Relaxed structures: Pb2CdS2Se

In Pb2CdS2Se, one Cd atom in 4 was replaced by Ga, In or Bi. All runs used one cell of 24 atoms, in which the atoms and the lattice relaxed.

Ga substituting for Cd in Pb2CdS2Se (P3m1), 1 in 4, relaxed in PBE (GPAW):
{"group": "P3m1", "cell": {"a": 8.313, "c": 10.233}, "sites": [["Cd", "3d", 0.0003, 0.5002, 0.3497], ["Ga", "1a", 0, 0, 0.3441], ["Pb", "1b", "1/3", "2/3", 0.0114], ["Pb", "1c", "2/3", "1/3", 0.6603], ["Pb", "3d", 0.1664, 0.3329, 0.6653], ["Pb", "3d", 0.3346, 0.1673, 0.0073], ["S", "1a", 0, 0, 0.8362], ["S", "1b", "1/3", "2/3", 0.4874], ["S", "3d", 0.0012, 0.5006, 0.8369], ["S", "3d", 0.3296, 0.1648, 0.4902], ["Se", "1c", "2/3", "1/3", 0.1979], ["Se", "3d", 0.1633, 0.3267, 0.1973]]}

In substituting for Cd in Pb2CdS2Se (P3m1), 1 in 4, relaxed in PBE (GPAW):
{"group": "P3m1", "cell": {"a": 8.346, "c": 10.293}, "sites": [["Cd", "3d", 0.1666, 0.3332, 0.6485], ["In", "1c", "2/3", "1/3", 0.6518], ["Pb", "1a", 0, 0, 0.9916], ["Pb", "1b", "1/3", "2/3", 0.3362], ["Pb", "3d", 0.0018, 0.5009, 0.9915], ["Pb", "3d", 0.332, 0.166, 0.3313], ["S", "1a", 0, 0, 0.5127], ["S", "1c", "2/3", "1/3", 0.1644], ["S", "3d", 0.0021, 0.501, 0.5092], ["S", "3d", 0.1667, 0.3334, 0.1654], ["Se", "1b", "1/3", "2/3", 0.8038], ["Se", "3d", 0.331, 0.1655, 0.8081]]}

Bi substituting for Cd in Pb2CdS2Se (P3m1), 1 in 4, relaxed in PBE (GPAW):
{"group": "P3m1", "cell": {"a": 8.384, "c": 10.335}, "sites": [["Bi", "1c", "2/3", "1/3", 0.6549], ["Cd", "3d", 0.1666, 0.3332, 0.6483], ["Pb", "1a", 0, 0, 0.0032], ["Pb", "1b", "1/3", "2/3", 0.3321], ["Pb", "3d", 0.0021, 0.5011, 0.9929], ["Pb", "3d", 0.3331, 0.1666, 0.3317], ["S", "1a", 0, 0, 0.5108], ["S", "1c", "2/3", "1/3", 0.1645], ["S", "3d", 0.0067, 0.5033, 0.5059], ["S", "3d", 0.1662, 0.3324, 0.1638], ["Se", "1b", "1/3", "2/3", 0.804], ["Se", "3d", 0.3278, 0.1639, 0.8084]]}
